Relaxed structures: ThPb3

The outermost plane of Pb on both faces of a (111) film of ThPb3 was replaced by In, Sn or Bi. The film has 16 atoms in its cell. They relaxed, at the in-plane lattice that an earlier step gave it.

A (111) film of ThPb3, about 11 Å thick, relaxed in PBEsol:
16
Lattice="6.8386 0 0 -3.4193 5.9224 0 0 0 21.3755" pbc="T T F"
Pb 0 2.005 6.369
Pb -1.683 4.92 6.369
Pb 1.683 4.92 6.369
Th 3.419 1.974 6.754
Pb 1.675 0.967 9.243
Pb 5.163 0.967 9.243
Pb 3.419 3.988 9.243
Th 0 3.948 9.452
Th 0 0 11.923
Pb -1.675 2.981 12.132
Pb 1.675 2.981 12.132
Pb 0 5.883 12.132
Th 3.419 1.974 14.622
Pb 0 1.944 15.007
Pb -1.736 4.951 15.007
Pb 1.736 4.951 15.007

A (111) film of ThPb3, about 11 Å thick, relaxed in r2SCAN:
16
Lattice="6.8386 0 0 -3.4193 5.9224 0 0 0 21.3755" pbc="T T F"
Pb 0 2.017 6.267
Pb -1.673 4.914 6.267
Pb 1.673 4.914 6.267
Th 3.419 1.974 6.688
Pb 1.673 0.966 9.202
Pb 5.166 0.966 9.202
Pb 3.419 3.991 9.202
Th 0 3.948 9.453
Th 0 0 11.923
Pb -1.673 2.983 12.174
Pb 1.673 2.983 12.174
Pb 0 5.88 12.174
Th 3.419 1.974 14.688
Pb 0 1.931 15.109
Pb -1.747 4.957 15.109
Pb 1.747 4.957 15.109

A (111) film of ThPb3, about 11 Å thick, with In for the outermost Pb, relaxed in PBEsol:
16
Lattice="6.8386 0 0 -3.4193 5.9224 0 0 0 21.6383" pbc="T T F"
In 0 1.932 6.606
In -1.746 4.957 6.606
In 1.746 4.957 6.606
Th 3.419 1.974 6.977
Pb 1.663 0.96 9.424
Pb 5.176 0.96 9.424
Pb 3.419 4.002 9.424
Th 0 3.948 9.502
Th 0 0 12.136
Pb -1.663 2.988 12.214
Pb 1.663 2.988 12.214
Pb 0 5.868 12.214
Th 3.419 1.974 14.661
In 0 2.016 15.032
In -1.673 4.914 15.032
In 1.673 4.914 15.032

A (111) film of ThPb3, about 11 Å thick, with In for the outermost Pb, relaxed in r2SCAN:
16
Lattice="6.8386 0 0 -3.4193 5.9224 0 0 0 21.6383" pbc="T T F"
In 0 1.962 6.493
In -1.72 4.941 6.493
In 1.72 4.941 6.493
Th 3.419 1.974 6.886
Pb 1.662 0.96 9.368
Pb 5.176 0.96 9.368
Pb 3.419 4.003 9.368
Th 0 3.948 9.53
Th 0 0 12.108
Pb -1.662 2.989 12.271
Pb 1.662 2.989 12.271
Pb 0 5.868 12.271
Th 3.419 1.974 14.752
In 0 1.986 15.145
In -1.699 4.929 15.145
In 1.699 4.929 15.145

A (111) film of ThPb3, about 11 Å thick, with Sn for the outermost Pb, relaxed in PBEsol:
16
Lattice="6.8386 0 0 -3.4193 5.9224 0 0 0 21.6383" pbc="T T F"
Sn 0 2.064 6.606
Sn -1.632 4.891 6.606
Sn 1.632 4.891 6.606
Th 3.419 1.974 6.854
Pb 1.684 0.972 9.371
Pb 5.155 0.972 9.371
Pb 3.419 3.978 9.371
Th 0 3.948 9.569
Th 0 0 12.069
Pb -1.684 2.976 12.267
Pb 1.684 2.976 12.267
Pb 0 5.892 12.267
Th 3.419 1.974 14.785
Sn 0 1.885 15.032
Sn -1.787 4.98 15.032
Sn 1.787 4.98 15.032

A (111) film of ThPb3, about 11 Å thick, with Sn for the outermost Pb, relaxed in r2SCAN:
16
Lattice="6.8386 0 0 -3.4193 5.9224 0 0 0 21.6383" pbc="T T F"
Sn 0 2.123 6.506
Sn -1.581 4.861 6.506
Sn 1.581 4.861 6.506
Th 3.419 1.974 6.775
Pb 1.686 0.973 9.324
Pb 5.153 0.973 9.324
Pb 3.419 3.976 9.324
Th 0 3.948 9.581
Th 0 0 12.058
Pb -1.686 2.975 12.314
Pb 1.686 2.975 12.314
Pb 0 5.895 12.314
Th 3.419 1.974 14.863
Sn 0 1.825 15.132
Sn -1.839 5.01 15.132
Sn 1.839 5.01 15.132

A (111) film of ThPb3, about 11 Å thick, with Bi for the outermost Pb, relaxed in PBEsol:
16
Lattice="6.8386 0 0 -3.4193 5.9224 0 0 0 21.6383" pbc="T T F"
Bi 0 2.024 6.507
Bi -1.667 4.911 6.507
Bi 1.667 4.911 6.507
Th 3.419 1.974 6.879
Pb 1.687 0.974 9.437
Pb 5.152 0.974 9.437
Th 0 3.948 9.395
Pb 3.419 3.975 9.437
Th 0 0 12.243
Pb -1.687 2.974 12.201
Pb 1.687 2.974 12.201
Pb 0 5.896 12.201
Th 3.419 1.974 14.759
Bi 0 1.925 15.132
Bi -1.753 4.96 15.132
Bi 1.753 4.96 15.132

A (111) film of ThPb3, about 11 Å thick, with Bi for the outermost Pb, relaxed in r2SCAN:
16
Lattice="6.8386 0 0 -3.4193 5.9224 0 0 0 21.6383" pbc="T T F"
Bi 0 2.03 6.347
Bi -1.662 4.908 6.347
Bi 1.662 4.908 6.347
Th 3.419 1.974 6.825
Th 0 3.948 9.243
Pb 1.682 0.971 9.444
Pb 5.157 0.971 9.444
Pb 3.419 3.981 9.444
Pb -1.682 2.977 12.194
Pb 1.682 2.977 12.194
Pb 0 5.89 12.194
Th 0 0 12.396
Th 3.419 1.974 14.813
Bi 0 1.919 15.291
Bi -1.758 4.963 15.291
Bi 1.758 4.963 15.291
